AlBiSe (P21/m)

The starting structure is a calculated one from the Alexandria database (agm001028814).

HSE06+D3: hybrid DFT (VASP), gave the structure
r2SCAN+D3(BJ): meta-GGA DFT (VASP), relaxed for itself
TM: meta-GGA DFT (VASP), at the HSE06+D3 geometry
r2SCAN+rVV10: meta-GGA DFT (VASP), at the HSE06+D3 geometry

Computing times, on virtual CPUs of a shared Intel Xeon server
Method | k-points | One run
HSE06+D3 (VASP) | 3×4×2 | 5.7 min on 4 CPUs
r2SCAN+D3(BJ) (VASP) | 6×10×5 | 3.8 min on 2 CPUs
TM (VASP) | 6×10×5 | 3.5 min on 2 CPUs
r2SCAN+rVV10 (VASP) | 6×10×5 | 5.4 min on 1 CPU
One run is the wall time to compute the 6-atom cell from scratch, at fixed geometry with those k-points, plus any analysis of its bands, orbitals and charges, which differs between methods. Semilocal runs correct the energies, forces and stresses of HSE06+D3 (VASP) for a coarse k-mesh, and a single run's time leaves them out.

Spin-orbit coupling is left out of the properties listed below, though the crystal holds Bi. HSE06+D3 (VASP): In tests on layered crystals, this functional mostly had a layer's own lattice within 1%, but put the layers 2 to 3% too far apart. TM is Tao and Mo's meta-GGA, which comes from an expansion of the density matrix. TM typically makes a semiconductor's gap 1.0 eV too narrow. The HSE06+D3 k-mesh is coarse, which can put its gap about 0.05 eV off.

The crystal is monoclinic (P21/m). Its primitive cell in fractional coordinates:
a, b, c = 6.349, 3.967, 7.509 Å; α, β, γ = 90°, 105.38°, 90°
Al 0.1154 0.75 0.6679
Al 0.8846 0.25 0.3321
Se 0.7447 0.75 0.4632
Se 0.2553 0.25 0.5368
Bi 0.1815 0.75 0.0401
Bi 0.8185 0.25 0.9599

Property | HSE06+D3 | r2SCAN+D3(BJ) | TM | r2SCAN+rVV10
Band gap (eV) | 1.05 | 0.71 | 0.59 | 0.78
Formation energy (eV/atom) | n/a | −0.499 | n/a | n/a
Volume per atom (Å³) | 30.39 | 29.81 | n/a | n/a

In HSE06+D3 the gap is indirect.